Relaxed structures: CdHgZn3Te5

The Cd and Hg atoms of CdHgZn3Te5 were arranged in different patterns on the sites that they share. All patterns used one cell of 20 atoms with 4 of these sites, and the atoms and the lattice relaxed.

CdHgZn3Te5 (Cm), Cm order with 33% unlike pairs, relaxed in PBEsol (GPAW):
{"group": "Cm", "cell": {"a": 22.849, "b": 4.393, "c": 6.248, "beta": 105.86}, "sites": [["Cd", "2a", 0.3969, 0, 0.8983], ["Hg", "2a", 0.1031, 0.5, 0.1053], ["Te", "2a", 0.1001, 0, 0.8246], ["Te", "2a", 0.2063, 0.5, 0.4723], ["Te", "2a", 0.2941, 0, 0.0595], ["Te", "2a", 0.3998, 0.5, 0.6277], ["Te", "2a", 0.4994, 0, 0.2643], ["Zn", "2a", 0.2009, 0, 0.7015], ["Zn", "2a", 0.2992, 0.5, 0.2997], ["Zn", "2a", 0.4998, 0.5, 0.4969]]}

CdHgZn3Te5 (Cc), relaxed in PBE (CP2K):
{"group": "Cc", "cell": {"a": 7.826, "b": 22.509, "c": 7.825, "beta": 109.85}, "sites": [["Cd", "4a", 0.4992, 0.1471, 0.7509], ["Hg", "4a", 0.4995, 0.3528, 0.7506], ["Te", "4a", 0.3671, 0.2495, 0.8823], ["Te", "4a", 0.3673, 0.4562, 0.883], ["Te", "4a", 0.3677, 0.0443, 0.8827], ["Te", "4a", 0.3856, 0.3501, 0.3616], ["Te", "4a", 0.3885, 0.1497, 0.3645], ["Zn", "4a", 0.0008, 0.2501, 0.7483], ["Zn", "4a", 0.4997, 0.0488, 0.2506], ["Zn", "4a", 0.4999, 0.451, 0.2506]]}

CdHgZn3Te5 (Cm), Cm order with 67% unlike pairs, relaxed in PBEsol (GPAW):
{"group": "Cm", "cell": {"a": 7.637, "b": 21.984, "c": 7.637, "beta": 109.8}, "sites": [["Cd", "4b", 0.2509, 0.3971, 0.749], ["Hg", "4b", 0.2512, 0.1034, 0.2491], ["Te", "2a", 0.3818, 0.5, 0.6182], ["Te", "2a", 0.3829, 0, 0.1171], ["Te", "4b", 0.3619, 0.3999, 0.1357], ["Te", "4b", 0.3642, 0.1002, 0.6383], ["Te", "4b", 0.3824, 0.2942, 0.6175], ["Te", "4b", 0.3833, 0.2066, 0.1168], ["Zn", "2a", 0.248, 0, 0.7508], ["Zn", "2a", 0.2492, 0.5, 0.252], ["Zn", "4b", 0.25, 0.201, 0.7493], ["Zn", "4b", 0.2505, 0.2993, 0.2501]]}

CdHgZn3Te5 (Cm), Cm order with 67% unlike pairs, relaxed in PBE (CP2K):
{"group": "Cm", "cell": {"a": 7.826, "b": 22.514, "c": 7.824, "beta": 109.85}, "sites": [["Cd", "4b", 0.2491, 0.1027, 0.251], ["Hg", "4b", 0.2494, 0.3969, 0.7507], ["Te", "2a", 0.1166, 0.5, 0.8828], ["Te", "2a", 0.1175, 0, 0.3816], ["Te", "4b", 0.1172, 0.2936, 0.8832], ["Te", "4b", 0.118, 0.2056, 0.3825], ["Te", "4b", 0.1356, 0.3997, 0.3617], ["Te", "4b", 0.1384, 0.1001, 0.8644], ["Zn", "2a", 0.2503, 0, 0.7476], ["Zn", "2a", 0.251, 0.5, 0.2492], ["Zn", "4b", 0.2496, 0.2009, 0.7502], ["Zn", "4b", 0.2502, 0.2989, 0.2509]]}
